Crystal record: MnNiAs2 (P-3m1)

The starting structure is that of NiAs (P6_3/mmc), with 1/2 of the Ni replaced by Mn in one ordered arrangement.

We optimised the atoms and lattice with plane-wave PBE in VASP, keeping the symmetry. For comparison we relaxed it with the machine-learned potential MACE-MPA-0.

Computing times, on virtual CPUs of a shared server
Method | k-points | One run
PBE (VASP) | 12×12×7 | 4 min on 1 CPU
MACE-MPA-0 | n/a | under 1 s on 1 CPU
One run is the wall time to compute the 4-atom cell from scratch, at fixed geometry with those k-points, plus any analysis of its bands, orbitals and charges, which differs between methods.

A machine-learned potential finds that this structure, once disturbed, distorts and gains at least 12 meV per atom. The density of states is a broadened average over interpolated bands, and can be 20% or more from the value at the Fermi level itself. The formation energy's elemental references include antiferromagnetic fcc Mn. The Fermi velocity is from interpolated bands, which at times puts it 10 to 20% too low. Bulk MnNiAs2 was computed with parallel spins. At its relaxed geometry under PBE, the lower of two antiparallel starts ends about 35 meV per magnetic atom lower, so the moment, gap and stability given are not the ground state's.

The crystal is trigonal (P-3m1). Its primitive cell in JSON:
{"lattice_angstrom": [[-3.5734, 0.0, 0.0], [1.7867, -3.0947, 0.0], [0.0, 0.0, 5.4097]], "species": ["Mn", "Ni", "As", "As"], "fractional": [[0.0, 0.0, 0.0], [0.0, 0.0, 0.5], [0.3333, 0.6667, 0.2599], [0.6667, 0.3333, 0.7401]]}

Property | PBE | MACE-MPA-0
Formation energy (eV/atom) | −0.265 | −0.262
Spin moment per atom (μB) | 0.58 | n/a
Volume per atom (Å³) | 14.96 | 15.52
Bulk modulus (GPa) | n/a | 98
Density of states at E_F (states/eV per atom) | 0.58 | n/a
Mean Fermi velocity (10⁵ m/s) | 4.8 | n/a

It has no band gap in PBE, and the states at the Fermi level are mainly Mn d and Ni d.

At 0 K, MACE-MPA-0 finds no imaginary vibration in a supercell of 32 atoms.